Relaxed structures: Sr2HfTiO6

Shear strain was applied to Sr2HfTiO6 between [001] and [010]. The strain is the decrease of the right angle between them, in hundredths of a radian. Only the atoms relaxed in the strained cells.

Sr2HfTiO6 (Pmm2), +1.2% shear strain between [001] and [010], relaxed in PBEsol (VASP):
{"group": "Pm", "cell": {"a": 4.058, "b": 4.011, "c": 7.933, "beta": 90.69}, "sites": [["Hf", "1a", 0.9267, 0, 0.0008], ["O", "1a", 0.4347, 0, 0.9991], ["O", "1a", 0.4424, 0, 0.4994], ["O", "1a", 0.9494, 0, 0.2596], ["O", "1a", 0.9503, 0, 0.7397], ["O", "1b", 0.9326, 0.5, 0.4989], ["O", "1b", 0.9534, 0.5, 0.996], ["Sr", "1b", 0.3975, 0.5, 0.2639], ["Sr", "1b", 0.3976, 0.5, 0.7417], ["Ti", "1a", 0.8954, 0, 0.5009]]}

Sr2HfTiO6 (Pmm2), +2.4% shear strain between [001] and [010], relaxed in PBEsol (VASP):
{"group": "Pm", "cell": {"a": 4.058, "b": 4.011, "c": 7.933, "beta": 91.38}, "sites": [["Hf", "1a", 0.9266, 0, 0.0015], ["O", "1a", 0.4345, 0, 0.9983], ["O", "1a", 0.4428, 0, 0.4989], ["O", "1a", 0.9495, 0, 0.2593], ["O", "1a", 0.9514, 0, 0.7393], ["O", "1b", 0.9331, 0.5, 0.4979], ["O", "1b", 0.9519, 0.5, 0.9927], ["Sr", "1b", 0.3972, 0.5, 0.7441], ["Sr", "1b", 0.3972, 0.5, 0.2664], ["Ti", "1a", 0.8957, 0, 0.5016]]}

Sr2HfTiO6 (Pmm2), +3.6% shear strain between [001] and [010], relaxed in PBEsol (VASP):
{"group": "Pm", "cell": {"a": 4.059, "b": 4.011, "c": 7.934, "beta": 92.06}, "sites": [["Hf", "1a", 0.9266, 0, 0.002], ["O", "1a", 0.4343, 0, 0.9981], ["O", "1a", 0.4434, 0, 0.4985], ["O", "1a", 0.9497, 0, 0.259], ["O", "1a", 0.9528, 0, 0.7391], ["O", "1b", 0.9337, 0.5, 0.497], ["O", "1b", 0.9499, 0.5, 0.9896], ["Sr", "1b", 0.3964, 0.5, 0.7461], ["Sr", "1b", 0.3969, 0.5, 0.2685], ["Ti", "1a", 0.8962, 0, 0.5022]]}
